Relaxed structures: V7Cr6

Biaxial strain was applied to V7Cr6 in the (0001) plane. Positive strain is tensile. The atoms and the rest of the lattice relaxed, so that the only stress is the imposed one.

V7Cr6 (R-3m), +1.5% biaxial strain in the (0001) plane, relaxed in r2SCAN (VASP):
{"group": "R-3m", "cell": {"a": 4.762, "c": 25.446}, "sites": [["Cr", "18h", 0.0054, 0.5027, 0.4101], ["V", "3a", 0, 0, 0], ["V", "6c", 0, 0, 0.1682], ["V", "6c", 0, 0, 0.3524], ["V", "6c", 0, 0, 0.4553]]}

V7Cr6 (R-3m), +1.5% biaxial strain in the (0001) plane, relaxed in PBEsol (VASP):
{"group": "R-3m", "cell": {"a": 4.756, "c": 25.138}, "sites": [["Cr", "18h", 0.0051, 0.5025, 0.4101], ["V", "3a", 0, 0, 0], ["V", "6c", 0, 0, 0.168], ["V", "6c", 0, 0, 0.3525], ["V", "6c", 0, 0, 0.4552]]}

V7Cr6 (R-3m), +3% biaxial strain in the (0001) plane, relaxed in r2SCAN (VASP):
{"group": "R-3m", "cell": {"a": 4.833, "c": 25.049}, "sites": [["Cr", "18h", 0.0055, 0.5027, 0.4101], ["V", "3a", 0, 0, 0], ["V", "6c", 0, 0, 0.1681], ["V", "6c", 0, 0, 0.3523], ["V", "6c", 0, 0, 0.455]]}

V7Cr6 (R-3m), +3% biaxial strain in the (0001) plane, relaxed in PBEsol (VASP):
{"group": "R-3m", "cell": {"a": 4.826, "c": 24.754}, "sites": [["Cr", "18h", 0.0052, 0.5026, 0.4101], ["V", "3a", 0, 0, 0], ["V", "6c", 0, 0, 0.1679], ["V", "6c", 0, 0, 0.3524], ["V", "6c", 0, 0, 0.4548]]}

V7Cr6 (R-3m), +4.5% biaxial strain in the (0001) plane, relaxed in r2SCAN (VASP):
{"group": "R-3m", "cell": {"a": 4.903, "c": 24.667}, "sites": [["Cr", "18h", 0.0054, 0.5027, 0.4102], ["V", "3a", 0, 0, 0], ["V", "6c", 0, 0, 0.1679], ["V", "6c", 0, 0, 0.3521], ["V", "6c", 0, 0, 0.4546]]}

V7Cr6 (R-3m), +4.5% biaxial strain in the (0001) plane, relaxed in PBEsol (VASP):
{"group": "R-3m", "cell": {"a": 4.897, "c": 24.378}, "sites": [["Cr", "18h", 0.0051, 0.5026, 0.4102], ["V", "3a", 0, 0, 0], ["V", "6c", 0, 0, 0.1677], ["V", "6c", 0, 0, 0.3521], ["V", "6c", 0, 0, 0.4543]]}

V7Cr6 (R-3m), +4.5% biaxial strain in the (0001) plane, other dimensions held, relaxed in r2SCAN (VASP):
{"group": "R-3m", "cell": {"a": 4.903, "c": 25.878}, "sites": [["Cr", "18h", 0.0049, 0.5024, 0.4101], ["V", "3a", 0, 0, 0], ["V", "6c", 0, 0, 0.1686], ["V", "6c", 0, 0, 0.3524], ["V", "6c", 0, 0, 0.4548]]}

V7Cr6 (R-3m), +4.5% biaxial strain in the (0001) plane, other dimensions held, relaxed in PBEsol (VASP):
{"group": "R-3m", "cell": {"a": 4.897, "c": 25.551}, "sites": [["Cr", "18h", 0.0047, 0.5023, 0.4101], ["V", "3a", 0, 0, 0], ["V", "6c", 0, 0, 0.1682], ["V", "6c", 0, 0, 0.3526], ["V", "6c", 0, 0, 0.4546]]}
